Cu2Zn3Ga3 (R32)

This crystal was derived from Ag2Zn3Al3 (R32) by replacing Al by Ga, then replacing Ag by Cu.

VASP relaxed the cell in PBEsol, with PBE PAW potentials (Cu, Zn, Ga_d), a 520 eV cutoff, Gaussian smearing of 0.1 eV. A copy was also relaxed with the hybrid HSE06 (our DFT code), the machine-learned potential PET-OMAD-S and r2SCAN (our DFT code).

Computing times, on virtual CPUs of a shared AMD EPYC server
Method | k-points | One run
PBEsol (VASP) | 7×7×7 | not given
r2SCAN (our DFT code) | 7×7×7 | 38 s on 1 CPU
HSE06 (our DFT code) | 6×6×6 | 66 s on 4 CPUs
PET-OMAD-S | n/a | under 1 s on 1 CPU
One run is the wall time to compute the 8-atom cell from scratch, at fixed geometry with those k-points, plus any analysis of its bands, orbitals and charges, which differs between methods.

HSE06 tends to make a metal's bands too wide and its moments too large, so a GGA is often nearer to measurement. The density of states is a broadened average over interpolated bands, and can be 20% or more from the value at the Fermi level itself.

Method | Formation energy (eV/atom) | Volume per atom (Å³) | Bulk modulus (GPa) | Density of states at E_F (states/eV per atom)
PBEsol | −0.010 | 14.23 | n/a | 0.18
HSE06 | −0.020 | 14.97 | n/a | 0.13
PET-OMAD-S | −0.010 | 14.24 | 90 | n/a
r2SCAN | 0.025 | 14.33 | 100 | 0.17

It has no band gap in PBEsol. It has none in HSE06 either.

At 0 K, PBEsol in our DFT code finds no imaginary vibration at the zone centre, though PET-OMAD-S finds a vibration that is very soft or unstable.

The crystal is trigonal (R32). Its primitive cell in POSCAR format:
Cu2Zn3Ga3
1.0
3.4296 1.9801 2.7944
-3.4296 1.9801 2.7944
0 -3.9601 2.7944
Ga Zn Cu
3 3 2
Direct
0.2464 0.7536 0.5
0.5 0.2464 0.7536
0.7536 0.5 0.2464
0.2456 0.7544 0
0 0.2456 0.7544
0.7544 0 0.2456
0.2525 0.2525 0.2525
0.7475 0.7475 0.7475